Computed properties of BaPdCuSi (R3m)

The starting structure is a calculated one from the Alexandria database (agm005211977).

Method
We optimised the atoms and lattice with plane-wave r2SCAN in our DFT code, keeping the symmetry. For comparison we relaxed it with PBEsol (our DFT code).

Computing times, on virtual CPUs of a shared AMD EPYC server
Method | k-points | One run
r2SCAN (our DFT code) | 10×10×10 | 66 s on 1 CPU
PBEsol (our DFT code) | 10×10×10 | 47 s on 1 CPU
MS-B86bl (VASP) | 10×10×10 | not given
r2SCAN+SOC (our DFT code) | 10×10×10 | 2.6 min on 1 CPU
HSE06 (our DFT code) | 8×8×8 | 66 s on 4 CPUs
HISS+SOC (our DFT code) | 8×8×8 | 1.9 min on 16 CPUs
One run is the wall time to compute the 4-atom cell from scratch, at fixed geometry with those k-points, plus any analysis of its bands, orbitals and charges, which differs between methods.

The plasma energy is the unscreened one, from the bands' slopes on the Fermi surface, which was sampled on a fine grid of its own, and not on the k-mesh. It is not the plasmon's energy, which is shifted by transitions between bands. Among metals that have been measured, Drude fits to optical data mostly come within 10% of such values for simple and noble metals. They are up to about 40% lower for transition metals and their compounds, and lower still for strongly correlated ones. The mean over directions is a root mean square, and can be far from the value in any one direction: here the values in the basal plane and along c differ by a factor of up to 4.8. The resistivity is only the part that phonons cause in a perfect, ordered crystal, by the Boltzmann equation with harmonic phonons and no thermal expansion. In tests, half of 74 compounds measured 1.1 to 2 times r2SCAN's value, or 1.2 to 2.1 times PBEsol's, in part from their defects. A quarter measured more, carbides often several times as much, and a few about a third less than was computed. The mean over directions is the inverse of the mean conductivity, and is near a polycrystal's value.

Structure
The crystal is trigonal (R3m). Its primitive cell in extended XYZ format, in Å:
4
Lattice="2.1291 3.6877 0 -2.1291 3.6877 0 0 -2.4585 5.6424" pbc="T T T"
Si 0 2.458 2.789
Cu 0 0 3.182
Pd 0 4.917 2.395
Ba 0 4.917 5.64

Properties
Formation energy (eV/atom): r2SCAN gives −0.509, PBEsol gives −0.496
Volume per atom (Å³): r2SCAN gives 22.15, PBEsol gives 21.50
Resistivity from phonons at 300 K (mean over directions), in μΩ cm: r2SCAN gives 22.2, PBEsol gives 21.3
Drude plasma energy (mean over directions), in eV: r2SCAN gives 5.04, PBEsol gives 5.06

It has no band gap in r2SCAN. It has none in HSE06 or HISS+SOC either.

Stability
At 0 K, r2SCAN finds no imaginary vibration in a supercell of 256 atoms.